Relaxed structures: LiGaS2

Biaxial strain was applied to LiGaS2 in the (0001) plane. Positive strain is tensile. The atoms and the rest of the lattice relaxed, so that the only stress is the imposed one.

LiGaS2 (P-3m1), relaxed in PBEsol (VASP):
{"group": "P-3m1", "cell": {"a": 3.515, "c": 6.023}, "sites": [["Ga", "1b", 0, 0, 0.5], ["Li", "1a", 0, 0, 0], ["S", "2d", "1/3", "2/3", 0.2706]]}

LiGaS2 (P-3m1), relaxed in PBE (GPAW):
{"group": "P-3m1", "cell": {"a": 3.567, "c": 6.112}, "sites": [["Ga", "1b", 0, 0, 0.5], ["Li", "1a", 0, 0, 0], ["S", "2d", "1/3", "2/3", 0.2711]]}

LiGaS2 (P-3m1), -3% biaxial strain in the (0001) plane, relaxed in PBEsol (VASP):
{"group": "P-3m1", "cell": {"a": 3.41, "c": 6.099}, "sites": [["Ga", "1b", 0, 0, 0.5], ["Li", "1a", 0, 0, 0], ["S", "2d", "1/3", "2/3", 0.2692]]}

LiGaS2 (P-3m1), -3% biaxial strain in the (0001) plane, relaxed in PBE (GPAW):
{"group": "P-3m1", "cell": {"a": 3.46, "c": 6.187}, "sites": [["Ga", "1b", 0, 0, 0.5], ["Li", "1a", 0, 0, 0], ["S", "2d", "1/3", "2/3", 0.2695]]}

LiGaS2 (P-3m1), -1.5% biaxial strain in the (0001) plane, relaxed in PBEsol (VASP):
{"group": "P-3m1", "cell": {"a": 3.462, "c": 6.058}, "sites": [["Ga", "1b", 0, 0, 0.5], ["Li", "1a", 0, 0, 0], ["S", "2d", "1/3", "2/3", 0.2698]]}

LiGaS2 (P-3m1), -1.5% biaxial strain in the (0001) plane, relaxed in PBE (GPAW):
{"group": "P-3m1", "cell": {"a": 3.514, "c": 6.148}, "sites": [["Ga", "1b", 0, 0, 0.5], ["Li", "1a", 0, 0, 0], ["S", "2d", "1/3", "2/3", 0.2703]]}

LiGaS2 (P-3m1), +1.5% biaxial strain in the (0001) plane, relaxed in PBEsol (VASP):
{"group": "P-3m1", "cell": {"a": 3.568, "c": 5.987}, "sites": [["Ga", "1b", 0, 0, 0.5], ["Li", "1a", 0, 0, 0], ["S", "2d", "1/3", "2/3", 0.2714]]}

LiGaS2 (P-3m1), +1.5% biaxial strain in the (0001) plane, relaxed in PBE (GPAW):
{"group": "P-3m1", "cell": {"a": 3.621, "c": 6.076}, "sites": [["Ga", "1b", 0, 0, 0.5], ["Li", "1a", 0, 0, 0], ["S", "2d", "1/3", "2/3", 0.2719]]}

LiGaS2 (P-3m1), +3% biaxial strain in the (0001) plane, relaxed in PBEsol (VASP):
{"group": "P-3m1", "cell": {"a": 3.62, "c": 5.952}, "sites": [["Ga", "1b", 0, 0, 0.5], ["Li", "1a", 0, 0, 0], ["S", "2d", "1/3", "2/3", 0.2721]]}

LiGaS2 (P-3m1), +3% biaxial strain in the (0001) plane, relaxed in PBE (GPAW):
{"group": "P-3m1", "cell": {"a": 3.674, "c": 6.042}, "sites": [["Ga", "1b", 0, 0, 0.5], ["Li", "1a", 0, 0, 0], ["S", "2d", "1/3", "2/3", 0.2727]]}

LiGaS2 (P-3m1), +3% biaxial strain in the (0001) plane, other dimensions held, relaxed in PBEsol (VASP):
{"group": "P-3m1", "cell": {"a": 3.62, "c": 6.024}, "sites": [["Ga", "1b", 0, 0, 0.5], ["Li", "1a", 0, 0, 0], ["S", "2d", "1/3", "2/3", 0.2741]]}

LiGaS2 (P-3m1), +3% biaxial strain in the (0001) plane, other dimensions held, relaxed in PBE (GPAW):
{"group": "P-3m1", "cell": {"a": 3.674, "c": 6.11}, "sites": [["Ga", "1b", 0, 0, 0.5], ["Li", "1a", 0, 0, 0], ["S", "2d", "1/3", "2/3", 0.2745]]}
